Relaxed structures: MoWSi4

Biaxial strain was applied to MoWSi4 in the (001) plane. Positive strain is tensile. The atoms and the rest of the lattice relaxed, so that the only stress is the imposed one.

MoWSi4 (P4/nmm), relaxed in TM (VASP):
{"group": "P4/nmm", "origin": 2, "cell": {"a": 3.193, "c": 15.63}, "sites": [["Mo", "2c", 0.25, 0.25, 0.1251], ["Si", "2c", 0.25, 0.25, 0.2919], ["Si", "2c", 0.25, 0.25, 0.458], ["Si", "2c", 0.25, 0.25, 0.7924], ["Si", "2c", 0.25, 0.25, 0.9577], ["W", "2c", 0.25, 0.25, 0.625]]}

MoWSi4 (P4/nmm), -1% biaxial strain in the (001) plane, relaxed in r2SCAN (VASP):
{"group": "P4/nmm", "origin": 2, "cell": {"a": 3.177, "c": 15.675}, "sites": [["Mo", "2c", 0.25, 0.25, 0.1251], ["Si", "2c", 0.25, 0.25, 0.2923], ["Si", "2c", 0.25, 0.25, 0.4576], ["Si", "2c", 0.25, 0.25, 0.7927], ["Si", "2c", 0.25, 0.25, 0.9574], ["W", "2c", 0.25, 0.25, 0.6249]]}

MoWSi4 (P4/nmm), -1% biaxial strain in the (001) plane, relaxed in PBEsol (VASP):
{"group": "P4/nmm", "origin": 2, "cell": {"a": 3.167, "c": 15.695}, "sites": [["Mo", "2c", 0.25, 0.25, 0.125], ["Si", "2c", 0.25, 0.25, 0.2918], ["Si", "2c", 0.25, 0.25, 0.4578], ["Si", "2c", 0.25, 0.25, 0.7929], ["Si", "2c", 0.25, 0.25, 0.9575], ["W", "2c", 0.25, 0.25, 0.625]]}

MoWSi4 (P4/nmm), -1% biaxial strain in the (001) plane, relaxed in TM (VASP):
{"group": "P4/nmm", "origin": 2, "cell": {"a": 3.161, "c": 15.689}, "sites": [["Mo", "2c", 0.25, 0.25, 0.1251], ["Si", "2c", 0.25, 0.25, 0.2916], ["Si", "2c", 0.25, 0.25, 0.4581], ["Si", "2c", 0.25, 0.25, 0.7924], ["Si", "2c", 0.25, 0.25, 0.9578], ["W", "2c", 0.25, 0.25, 0.625]]}

MoWSi4 (P4/nmm), +1% biaxial strain in the (001) plane, relaxed in r2SCAN (VASP):
{"group": "P4/nmm", "origin": 2, "cell": {"a": 3.241, "c": 15.57}, "sites": [["Mo", "2c", 0.25, 0.25, 0.1251], ["Si", "2c", 0.25, 0.25, 0.2925], ["Si", "2c", 0.25, 0.25, 0.4574], ["Si", "2c", 0.25, 0.25, 0.7928], ["Si", "2c", 0.25, 0.25, 0.9573], ["W", "2c", 0.25, 0.25, 0.6249]]}

MoWSi4 (P4/nmm), +1% biaxial strain in the (001) plane, relaxed in PBEsol (VASP):
{"group": "P4/nmm", "origin": 2, "cell": {"a": 3.231, "c": 15.583}, "sites": [["Mo", "2c", 0.25, 0.25, 0.125], ["Si", "2c", 0.25, 0.25, 0.2921], ["Si", "2c", 0.25, 0.25, 0.4575], ["Si", "2c", 0.25, 0.25, 0.793], ["Si", "2c", 0.25, 0.25, 0.9574], ["W", "2c", 0.25, 0.25, 0.625]]}

MoWSi4 (P4/nmm), +1% biaxial strain in the (001) plane, relaxed in TM (VASP):
{"group": "P4/nmm", "origin": 2, "cell": {"a": 3.225, "c": 15.577}, "sites": [["Mo", "2c", 0.25, 0.25, 0.1251], ["Si", "2c", 0.25, 0.25, 0.292], ["Si", "2c", 0.25, 0.25, 0.4578], ["Si", "2c", 0.25, 0.25, 0.7925], ["Si", "2c", 0.25, 0.25, 0.9577], ["W", "2c", 0.25, 0.25, 0.6249]]}

MoWSi4 (P4/nmm), +2% biaxial strain in the (001) plane, relaxed in r2SCAN (VASP):
{"group": "P4/nmm", "origin": 2, "cell": {"a": 3.273, "c": 15.524}, "sites": [["Mo", "2c", 0.25, 0.25, 0.1251], ["Si", "2c", 0.25, 0.25, 0.2926], ["Si", "2c", 0.25, 0.25, 0.4573], ["Si", "2c", 0.25, 0.25, 0.7929], ["Si", "2c", 0.25, 0.25, 0.9572], ["W", "2c", 0.25, 0.25, 0.6249]]}

MoWSi4 (P4/nmm), +2% biaxial strain in the (001) plane, relaxed in PBEsol (VASP):
{"group": "P4/nmm", "origin": 2, "cell": {"a": 3.263, "c": 15.535}, "sites": [["Mo", "2c", 0.25, 0.25, 0.125], ["Si", "2c", 0.25, 0.25, 0.2922], ["Si", "2c", 0.25, 0.25, 0.4574], ["Si", "2c", 0.25, 0.25, 0.793], ["Si", "2c", 0.25, 0.25, 0.9574], ["W", "2c", 0.25, 0.25, 0.625]]}

MoWSi4 (P4/nmm), +2% biaxial strain in the (001) plane, relaxed in TM (VASP):
{"group": "P4/nmm", "origin": 2, "cell": {"a": 3.257, "c": 15.529}, "sites": [["Mo", "2c", 0.25, 0.25, 0.1251], ["Si", "2c", 0.25, 0.25, 0.2921], ["Si", "2c", 0.25, 0.25, 0.4577], ["Si", "2c", 0.25, 0.25, 0.7926], ["Si", "2c", 0.25, 0.25, 0.9576], ["W", "2c", 0.25, 0.25, 0.6249]]}

MoWSi4 (P4/nmm), +2% biaxial strain in the (001) plane, other dimensions held, relaxed in r2SCAN (VASP):
{"group": "P4/nmm", "origin": 2, "cell": {"a": 3.273, "c": 15.621}, "sites": [["Mo", "2c", 0.25, 0.25, 0.1251], ["Si", "2c", 0.25, 0.25, 0.2927], ["Si", "2c", 0.25, 0.25, 0.4573], ["Si", "2c", 0.25, 0.25, 0.7929], ["Si", "2c", 0.25, 0.25, 0.9571], ["W", "2c", 0.25, 0.25, 0.6249]]}

MoWSi4 (P4/nmm), +2% biaxial strain in the (001) plane, other dimensions held, relaxed in PBEsol (VASP):
{"group": "P4/nmm", "origin": 2, "cell": {"a": 3.263, "c": 15.635}, "sites": [["Mo", "2c", 0.25, 0.25, 0.125], ["Si", "2c", 0.25, 0.25, 0.2923], ["Si", "2c", 0.25, 0.25, 0.4574], ["Si", "2c", 0.25, 0.25, 0.793], ["Si", "2c", 0.25, 0.25, 0.9573], ["W", "2c", 0.25, 0.25, 0.625]]}

MoWSi4 (P4/nmm), +2% biaxial strain in the (001) plane, other dimensions held, relaxed in TM (VASP):
{"group": "P4/nmm", "origin": 2, "cell": {"a": 3.257, "c": 15.629}, "sites": [["Mo", "2c", 0.25, 0.25, 0.1251], ["Si", "2c", 0.25, 0.25, 0.2922], ["Si", "2c", 0.25, 0.25, 0.4577], ["Si", "2c", 0.25, 0.25, 0.7926], ["Si", "2c", 0.25, 0.25, 0.9575], ["W", "2c", 0.25, 0.25, 0.6249]]}
